Relaxed structures: Ba2ZnMoO6

One point defect at a time was put into Ba2ZnMoO6: Zn vacancy; Mo vacancy; Zn-on-Mo antisite. The perfect cell has 40 atoms. Its lattice was held, and the atoms relaxed.

Ba2ZnMoO6 (Fm-3m), relaxed in r2SCAN (VASP):
{"group": "Fm-3m", "cell": {"a": 8.117}, "sites": [["Ba", "8c", 0.25, 0.25, 0.25], ["Mo", "4a", 0, 0, 0], ["O", "24e", 0, 0, 0.2375], ["Zn", "4b", 0, 0, 0.5]]}

A neutral Zn vacancy in Ba2ZnMoO6 (Fm-3m), 40-atom cell, spin-polarized, relaxed in r2SCAN (VASP):
{"group": "Pm-3m", "cell": {"a": 8.117}, "sites": [["Ba", "8g", 0.2457, 0.2457, 0.2457], ["Mo", "1b", 0.5, 0.5, 0.5], ["Mo", "3d", 0, 0, 0.5], ["O", "6e", 0, 0, 0.2697], ["O", "6f", 0.2626, 0.5, 0.5], ["O", "12h", 0, 0.2394, 0.5], ["Zn", "3c", 0, 0.5, 0.5]]}

A neutral Zn vacancy in Ba2ZnMoO6 (Fm-3m), 40-atom cell, spin-polarized, relaxed in PBEsol (GPAW) (doubtful):
{"group": "Pm-3m", "cell": {"a": 8.074}, "sites": [["Ba", "8g", 0.2453, 0.2453, 0.2453], ["Mo", "1b", 0.5, 0.5, 0.5], ["Mo", "3d", 0, 0, 0.5], ["O", "6e", 0, 0, 0.2692], ["O", "6f", 0.262, 0.5, 0.5], ["O", "12h", 0, 0.2402, 0.5], ["Zn", "3c", 0, 0.5, 0.5]]}

A neutral Mo vacancy in Ba2ZnMoO6 (Fm-3m), 40-atom cell, spin-polarized, relaxed in r2SCAN (VASP):
{"group": "Pm-3m", "cell": {"a": 8.117}, "sites": [["Ba", "8g", 0.2411, 0.2411, 0.2411], ["Mo", "3c", 0, 0.5, 0.5], ["O", "6e", 0, 0, 0.2711], ["O", "6f", 0.2349, 0.5, 0.5], ["O", "12h", 0, 0.2622, 0.5], ["Zn", "1b", 0.5, 0.5, 0.5], ["Zn", "3d", 0, 0, 0.5]]}

A neutral Mo vacancy in Ba2ZnMoO6 (Fm-3m), 40-atom cell, spin-polarized, relaxed in PBEsol (GPAW):
{"group": "Pm-3m", "cell": {"a": 8.074}, "sites": [["Ba", "8g", 0.2412, 0.2412, 0.2412], ["Mo", "3c", 0, 0.5, 0.5], ["O", "6e", 0, 0, 0.2705], ["O", "6f", 0.2355, 0.5, 0.5], ["O", "12h", 0, 0.2619, 0.5], ["Zn", "1b", 0.5, 0.5, 0.5], ["Zn", "3d", 0, 0, 0.5]]}

A neutral Zn-on-Mo antisite in Ba2ZnMoO6 (Fm-3m), 40-atom cell, relaxed in r2SCAN (VASP):
{"group": "Pm-3m", "cell": {"a": 8.117}, "sites": [["Ba", "8g", 0.2454, 0.2454, 0.2454], ["Mo", "3c", 0, 0.5, 0.5], ["O", "6e", 0, 0, 0.2547], ["O", "6f", 0.2359, 0.5, 0.5], ["O", "12h", 0, 0.2623, 0.5], ["Zn", "1a", 0, 0, 0], ["Zn", "1b", 0.5, 0.5, 0.5], ["Zn", "3d", 0, 0, 0.5]]}

A neutral Zn-on-Mo antisite in Ba2ZnMoO6 (Fm-3m), 40-atom cell, relaxed in PBEsol (GPAW):
{"group": "Pm-3m", "cell": {"a": 8.074}, "sites": [["Ba", "8g", 0.2455, 0.2455, 0.2455], ["Mo", "3c", 0, 0.5, 0.5], ["O", "6e", 0, 0, 0.2548], ["O", "6f", 0.2364, 0.5, 0.5], ["O", "12h", 0, 0.2618, 0.5], ["Zn", "1a", 0, 0, 0], ["Zn", "1b", 0.5, 0.5, 0.5], ["Zn", "3d", 0, 0, 0.5]]}
